Relaxed structures: Co2B

In Co2B, every Co atom was replaced by Pd or Pt. Each began in the structure of Co2B, and the atoms and the lattice relaxed within its symmetry.

Pd2B (I4/mcm), unstable to distortion according to a learned potential, relaxed in LDA (VASP):
{"group": "I4/mcm", "cell": {"a": 5.323, "c": 4.785}, "sites": [["B", "4a", 0, 0, 0.25], ["Pd", "8h", 0.1754, 0.3246, 0.5]]}

Pt2B (P4/mmm), unstable to distortion according to a learned potential, relaxed in LDA (VASP):
{"group": "P4/mmm", "cell": {"a": 3.769, "c": 2.669}, "sites": [["B", "1b", 0, 0, 0.5], ["Pt", "2f", 0, 0.5, 0]]}

Pt2B (P4/mmm), unstable to distortion according to a learned potential, relaxed in r2SCAN+rVV10 (our DFT code):
{"group": "P4/mmm", "cell": {"a": 3.788, "c": 2.684}, "sites": [["B", "1b", 0, 0, 0.5], ["Pt", "2f", 0, 0.5, 0]]}

Pt2B (I4/mcm), held on the lattice of Co2B, relaxed in r2SCAN (our DFT code):
{"group": "I4/mcm", "cell": {"a": 4.92, "c": 4.26}, "sites": [["B", "4a", 0, 0, 0.25], ["Pt", "8h", 0.1701, 0.3299, 0.5]]}

Pt2B (I4/mcm), held on the lattice of Co2B, relaxed in PBEsol (our DFT code):
{"group": "I4/mcm", "cell": {"a": 4.902, "c": 4.184}, "sites": [["B", "4a", 0, 0, 0.25], ["Pt", "8h", 0.1692, 0.3308, 0.5]]}

Pt2B (I4/mcm), held on the lattice of Co2B, relaxed in LDA (VASP):
{"group": "I4/mcm", "cell": {"a": 4.869, "c": 4.113}, "sites": [["B", "4a", 0, 0, 0.25], ["Pt", "8h", 0.1685, 0.3315, 0.5]]}

Pt2B (I4/mcm), held on the lattice of Co2B, relaxed in MS-B86bl (VASP):
{"group": "I4/mcm", "cell": {"a": 4.909, "c": 4.288}, "sites": [["B", "4a", 0, 0, 0.25], ["Pt", "8h", 0.1705, 0.3295, 0.5]]}

Pt2B (I4/mcm), held on the lattice of Co2B, relaxed in r2SCAN+rVV10 (our DFT code):
{"group": "I4/mcm", "cell": {"a": 4.911, "c": 4.246}, "sites": [["B", "4a", 0, 0, 0.25], ["Pt", "8h", 0.1699, 0.3301, 0.5]]}

Pt2B (I4/mcm), held on the lattice of Co2B, relaxed in HSE06 (our DFT code):
{"group": "I4/mcm", "cell": {"a": 4.903, "c": 4.33}, "sites": [["B", "4a", 0, 0, 0.25], ["Pt", "8h", 0.1713, 0.3287, 0.5]]}
